Relaxed structures: Cd3Hg2ZnSe6

In Cd3Hg2ZnSe6, one Se atom in 12 (site 5 of 6) was replaced by As, Sb or I. All runs used one cell of 24 atoms, in which the atoms and the lattice relaxed.

Cd3Hg2ZnSe6 (Pm), relaxed in LC-ωPBE:
{"group": "Pm", "cell": {"a": 7.322, "b": 4.219, "c": 10.372, "beta": 90.11}, "sites": [["Cd", "1b", 0.1637, 0.5, 0.675], ["Cd", "1b", 0.5014, 0.5, 0.0019], ["Cd", "1b", 0.8363, 0.5, 0.324], ["Hg", "1a", 0.3288, 0, 0.3322], ["Hg", "1a", 0.6721, 0, 0.664], ["Se", "1a", 0.3169, 0, 0.0791], ["Se", "1a", 0.6682, 0, 0.4115], ["Se", "1a", 0.9998, 0, 0.7658], ["Se", "1b", 0.1628, 0.5, 0.4231], ["Se", "1b", 0.5018, 0.5, 0.7503], ["Se", "1b", 0.8486, 0.5, 0.0721], ["Zn", "1a", 0.9995, 0, 0.0009]]}

As substituting for Se (site 5 of 6) in Cd3Hg2ZnSe6 (Pm), 1 in 12, spin-polarized, relaxed in r2SCAN:
24
Lattice="0 8.5117 0 -7.4021 -4.2559 -0.0338 0.0272 -4.2559 10.5999" pbc="T T T"
Cd -3.667 2.128 -0.014
Se -7.384 -4.274 2.407
Se -7.384 0.018 2.407
Se -3.648 -2.128 2.617
Se -3.669 2.128 2.633
Cd -6.171 -2.128 3.356
Cd -6.175 2.128 3.456
Hg -2.39 0.006 3.607
Hg -2.39 4.25 3.607
As -6.313 -2.128 5.952
Se -6.113 2.128 6.107
Se -2.471 -0.01 6.26
Se -2.471 4.265 6.26
Hg -5.073 -4.054 7.063
Cd -1.147 -2.128 7.14
Hg -5.073 -0.202 7.063
Cd -1.228 2.128 7.201
Se -5.005 -4.263 9.743
Se -5.005 0.007 9.743
Se -1.068 -2.128 9.812
Se -1.065 2.128 9.834
Zn -7.354 -4.26 10.547
Zn -7.354 0.004 10.547
Cd -3.629 2.128 10.576

As substituting for Se (site 5 of 6) in Cd3Hg2ZnSe6 (Pm), 1 in 12, spin-polarized, relaxed in PBEsol:
24
Lattice="0 8.426 0 -7.3671 -4.213 -0.0479 0.0476 -4.213 10.5071" pbc="T T T"
Cd -3.655 2.107 -0.022
Se -7.344 -4.231 2.378
Se -7.344 0.018 2.378
Se -3.634 -2.107 2.592
Se -3.651 2.106 2.605
Cd -6.14 -2.107 3.329
Cd -6.139 2.107 3.422
Hg -2.373 0.004 3.562
Hg -2.373 4.209 3.562
As -6.274 -2.107 5.901
Se -6.066 2.106 6.05
Se -2.443 -0.009 6.195
Se -2.443 4.222 6.195
Hg -5.009 -4.021 6.982
Hg -5.009 -0.192 6.982
Cd -1.126 -2.107 7.071
Cd -1.207 2.106 7.135
Se -4.965 -4.219 9.642
Se -4.965 0.006 9.642
Se -1.053 -2.107 9.723
Se -1.054 2.107 9.749
Zn -7.303 -4.217 10.437
Zn -7.303 0.004 10.437
Cd -3.601 2.107 10.479

Sb substituting for Se (site 5 of 6) in Cd3Hg2ZnSe6 (Pm), 1 in 12, spin-polarized, relaxed in r2SCAN:
24
Lattice="0 8.5485 0 -7.4329 -4.2743 -0.0215 0.0101 -4.2743 10.699" pbc="T T T"
Cd -3.67 2.137 0
Cd -3.65 6.411 0.021
Se -0.005 -0.04 2.43
Se -0.005 4.314 2.43
Se -3.629 -2.137 2.65
Se -3.693 2.137 2.66
Cd -6.19 -2.137 3.217
Cd -6.205 2.137 3.487
Hg -2.408 0.026 3.648
Hg -2.408 4.248 3.648
Sb -6.361 -2.137 5.972
Se -6.157 2.137 6.155
Se -2.488 -0.026 6.312
Se -2.488 4.3 6.312
Hg -5.063 -4.155 7.221
Cd -1.149 -2.137 7.214
Hg -5.063 -0.12 7.221
Cd -1.365 2.137 7.321
Se -5.034 -4.291 9.892
Se -1.088 -2.137 9.894
Se -5.034 0.017 9.892
Se -1.092 2.137 9.93
Zn -7.409 -4.276 10.65
Zn -7.409 0.002 10.65

Sb substituting for Se (site 5 of 6) in Cd3Hg2ZnSe6 (Pm), 1 in 12, spin-polarized, relaxed in PBEsol:
24
Lattice="0 8.4868 0 -7.3704 -4.2434 -0.0213 0.0098 -4.2434 10.6156" pbc="T T T"
Cd -3.648 2.122 -0.001
Cd -3.637 6.365 0.032
Se -0.002 -0.04 2.415
Se -0.002 4.283 2.415
Se -3.61 -2.122 2.642
Se -3.666 2.122 2.638
Cd -6.153 -2.122 3.218
Cd -6.155 2.122 3.465
Hg -2.386 0.024 3.6
Hg -2.386 4.219 3.6
Sb -6.292 -2.122 5.946
Se -6.107 2.122 6.111
Se -2.456 -0.017 6.249
Se -2.456 4.261 6.249
Hg -4.991 -4.15 7.161
Cd -1.15 -2.122 7.156
Hg -4.991 -0.093 7.161
Cd -1.343 2.122 7.275
Se -4.993 -4.26 9.809
Se -1.09 -2.122 9.814
Se -4.993 0.017 9.809
Se -1.098 2.122 9.863
Zn -7.355 -4.247 10.561
Zn -7.355 0.004 10.561

I substituting for Se (site 5 of 6) in Cd3Hg2ZnSe6 (Pm), 1 in 12, relaxed in r2SCAN:
24
Lattice="0 8.6339 0 -7.5013 -4.317 0.0179 -0.0465 -4.317 10.7452" pbc="T T T"
Cd -3.726 -2.158 0.066
Se -0.037 -0.036 2.446
Se -0.037 4.353 2.446
Se -3.706 -2.158 2.701
Se -3.776 2.158 2.655
Cd -6.277 -2.158 3.135
Cd -6.279 2.158 3.459
Hg -2.473 0.052 3.621
Hg -2.473 4.265 3.621
I -6.272 -2.158 6.116
Se -6.425 2.158 6.136
Se -2.499 -0.018 6.318
Se -2.499 4.335 6.318
Cd -1.288 -2.158 7.343
Cd -1.413 2.158 7.33
Hg -4.89 -4.702 7.387
Hg -4.89 0.385 7.387
Se -5.191 -4.324 9.989
Se -1.189 -2.158 9.988
Se -5.191 0.007 9.989
Se -1.195 2.158 9.964
Zn -0.079 -4.322 10.727
Cd -3.779 -2.158 10.742
Zn -0.079 0.005 10.727

I substituting for Se (site 5 of 6) in Cd3Hg2ZnSe6 (Pm), 1 in 12, relaxed in PBEsol:
24
Lattice="0 8.5625 0 -7.4444 -4.2812 0.0099 -0.0349 -4.2812 10.6384" pbc="T T T"
Cd -3.704 -2.141 0.051
Se -0.035 -0.038 2.435
Se -0.035 4.319 2.435
Se -3.744 2.141 2.625
Se -3.68 -2.141 2.67
Cd -6.231 -2.141 3.119
Cd -6.223 2.141 3.429
Hg -2.454 0.047 3.572
Hg -2.454 4.235 3.572
I -6.217 -2.141 6.065
Se -6.357 2.141 6.082
Se -2.466 -0.022 6.245
Se -2.466 4.303 6.245
Hg -4.853 -4.623 7.287
Cd -1.266 -2.141 7.275
Hg -4.853 0.342 7.287
Cd -1.403 2.141 7.261
Se -5.136 -4.287 9.876
Se -1.171 -2.141 9.896
Se -5.136 0.005 9.876
Se -1.179 2.141 9.872
Zn -0.065 -4.287 10.619
Cd -3.741 -2.141 10.625
Zn -0.065 0.005 10.619
